Relaxed structures: ZrO2

Films of ZrO2 with (101) faces were cut to different thicknesses. Each has the bulk's composition, and bare surfaces. The in-plane lattice was held at the bulk's, and all atoms relaxed.

The (101) surface of ZrO2 (P42/nmc), 5.9 Å film, relaxed in PBEsol (Quantum ESPRESSO):
12
Lattice="6.298 0 0 0 3.5849 0 0 0 17.7032" pbc="T T F"
O 3.129 1.792 6.606
O 0.233 0 6.716
Zr 1.172 1.792 7.364
Zr 4.21 0 7.507
O 5.207 1.792 8.089
O 2.305 0 8.273
O 1.012 1.792 9.43
O 4.408 0 9.615
Zr 5.406 1.792 10.196
Zr 2.145 0 10.339
O 3.085 1.792 10.987
O 0.188 0 11.097

The (101) surface of ZrO2 (P42/nmc), 8.8 Å film, relaxed in PBEsol (Quantum ESPRESSO):
18
Lattice="6.298 0 0 0 3.5849 0 0 0 20.6514" pbc="T T F"
O 3.093 1.792 6.571
O 0.273 0 6.742
Zr 1.2 1.792 7.372
Zr 4.236 0 7.501
O 5.171 1.792 8.05
O 2.364 0 8.303
O 1.009 1.792 9.475
O 4.473 0 9.681
Zr 5.401 1.792 10.271
Zr 2.171 0 10.381
O 3.099 1.792 10.971
O 0.265 0 11.176
O 5.208 1.792 12.348
O 2.402 0 12.602
Zr 3.336 1.792 13.15
Zr 0.074 0 13.279
O 1.001 1.792 13.909
O 4.48 0 14.08
